Triclinic HfZrNbNiSi4 from first principles

This crystal was modelled from Hf2TiNiSi4 (Pm; itself made from TiSi by substitution) by replacing Ti by Nb, then making a 2 + 2 superlattice of Hf and Zr (010) planes (on the ordered crystal's own axes).

Method
The geometry is from PBE (VASP, 450 eV cutoff). Values from the machine-learned potential PET-OMat-S follow a separate relaxation.

Computing times, on virtual CPUs of a shared server
Method | k-points | One run
PBE (VASP) | 7×5×4 | 4.7 min on 12 CPUs
PET-OMat-S | n/a | under 1 s on 1 CPU
One run is the wall time to compute the 16-atom cell from scratch, at fixed geometry with those k-points, plus any analysis of its bands, orbitals and charges, which differs between methods.

The density of states is a broadened average over interpolated bands, and can be 20% or more from the value at the Fermi level itself. The properties listed below are for a state with no moment on Ni.

Structure
The crystal is triclinic (P1). Its primitive cell in extended XYZ format, in Å:
16
Lattice="0.8257 -5.0751 -0.0002 -6.6146 -0.0094 -0.0002 -0.0002 -0.0004 -7.5181" pbc="T T T"
Si -2.747 -0.47 -5.634
Si -2.759 -0.464 -1.884
Si -2.485 -4.045 0
Si -2.491 -4.053 -3.76
Si 0.207 -3.6 -0.008
Si 0.208 -3.596 -3.751
Si -6.175 -2.105 -5.636
Si -6.153 -2.093 -1.882
Nb -1.018 -1.037 -0.014
Nb -1.014 -1.036 -3.746
Ni -2.192 -2.76 -5.63
Ni -2.223 -2.763 -1.889
Zr -4.2 -1.816 -7.518
Zr -4.538 -4.513 -5.632
Hf -4.195 -1.82 -3.759
Hf -4.537 -4.508 -1.887

Stability
At 0 K, PET-OMat-S finds no imaginary vibration in a supercell of 64 atoms.

Properties
Property | Method and value
Formation energy (eV/atom) | PBE gives −0.565, PET-OMat-S gives −0.555
Volume per atom (Å³) | PBE gives 15.78, PET-OMat-S gives 15.74
Bulk modulus (GPa) | PET-OMat-S gives 145
Density of states within 0.4 eV of E_F (states/eV per atom) | PBE gives 0.45

It has no band gap in PBE.